LiMn2F6 (P321)

The starting structure is Materials Project mp-757174.

VASP relaxed the atoms and the lattice in PBE+U, with PBE PAW potentials (Li_sv, F, Mn_pv), a 520 eV cutoff, Gaussian smearing of 0.05 eV, U = 3.9 eV on Mn d and 3×3×5 k-points along the computed cell's own vectors. r2SCAN was run once at that geometry, with no U, from the same starting spins. The spins are collinear and spin–orbit coupling is left out, so no moment has an orbital part. An atom's moment is the part within a sphere round it, so the atoms' moments needn't add up to the cell's. In a test, such moments on V to Ni lay typically 0.2 to 0.4 μB from measured ordered moments. In a test, a search of spin orders like the one below ended with antiparallel spins for three in four known antiferromagnets, and with parallel ones for seven in eight ferromagnets.

Computing times, on virtual CPUs of a shared Intel Xeon server
Method | k-points | Work | Runs | Total CPU time
PBE+U (VASP) | 3×3×5 | 1 cell of 27 atoms, relaxed | 4 | 2.5 h
r2SCAN (VASP) | 3×3×5 | 1 cell of 27 atoms, fixed geometry | 1 | 80 min
A total includes any relaxation, mostly from another method's geometry, and further runs for band edges, spin states, other properties or references, whose cells and meshes can differ.

The PBE+U formation energy is against the pure elements, each relaxed by the same method but with no U on Mn. It includes the fitted corrections of Wang et al. (2021) that the Materials Project uses: −0.462 eV for each F and −1.668 eV for each Mn. In a test on known compounds, such values lay typically 0.05 eV per atom from measured enthalpies, and over 0.18 in one case of ten. It doesn't show whether the crystal is stable against other compounds.

The crystal is trigonal (P321). Its 27-atom cell in JSON:
{"lattice_angstrom": [[8.8428, 0.0, 0.0], [-4.4214, 7.6581, 0.0], [0.0, 0.0, 4.7501]], "species": ["Li", "Li", "Li", "F", "F", "F", "F", "F", "F", "F", "F", "F", "F", "F", "F", "F", "F", "F", "F", "F", "F", "Mn", "Mn", "Mn", "Mn", "Mn", "Mn"], "fractional": [[0.3333, 0.6667, 0.5445], [0.0, 0.0, 0.0], [0.6667, 0.3333, 0.4555], [0.1122, 0.888, 0.7671], [0.2236, 0.7909, 0.2905], [0.1084, 0.5411, 0.7389], [0.4327, 0.8916, 0.7389], [0.112, 0.2242, 0.7671], [0.2091, 0.4327, 0.2905], [0.5673, 0.7764, 0.2905], [0.2242, 0.112, 0.2329], [0.4589, 0.5673, 0.7389], [0.4327, 0.2091, 0.7095], [0.7758, 0.8878, 0.7671], [0.5673, 0.4589, 0.2611], [0.5411, 0.1084, 0.2611], [0.8878, 0.7758, 0.2329], [0.7764, 0.5673, 0.7095], [0.7909, 0.2236, 0.7095], [0.8916, 0.4327, 0.2611], [0.888, 0.1122, 0.2329], [0.0, 0.6528, 0.0], [0.0, 0.3167, 0.5], [0.3472, 0.3472, 0.0], [0.3167, 0.0, 0.5], [0.6833, 0.6833, 0.5], [0.6528, 0.0, 0.0]]}

Spin moments in μB, in the same order of atoms:
PBE+U: 0.00 0.00 0.00 0.04 −0.01 0.03 0.03 0.04 −0.01 −0.01 0.04 0.03 −0.01 0.04 0.03 0.03 0.04 −0.01 −0.01 0.03 0.04 4.63 3.96 4.63 3.96 3.96 4.63
r2SCAN: 0.00 0.00 0.00 0.05 0.01 0.05 0.05 0.05 0.01 0.01 0.05 0.05 0.01 0.05 0.05 0.05 0.05 0.01 0.01 0.05 0.05 4.51 3.95 4.51 3.95 3.95 4.51

Property | Method and value
Net spin moment of the 27-atom cell | PBE+U gives 27.00 μB, r2SCAN gives 27.00 μB
Formation energy | PBE+U gives −2.948 eV/atom
Volume | PBE+U gives 11.91 Å³ per atom

In PBE+U the state given has parallel spins, and a gap at the computed k-points. Its spins started with sizes of 5 μB on Mn. The crystal was first relaxed from a start with parallel spins, and two other patterns of signs were then tried at that geometry. The first state is the one given. The nearest other had antiparallel spins that don't cancel, with a net moment of 17.00 μB for this cell, and lay 11 meV per atom of Mn above it. An order that wasn't tried may lie lower. The relaxation kept the symmetry of the atoms and their starting spins. Any distortions of under 0.02 Å were then averaged out.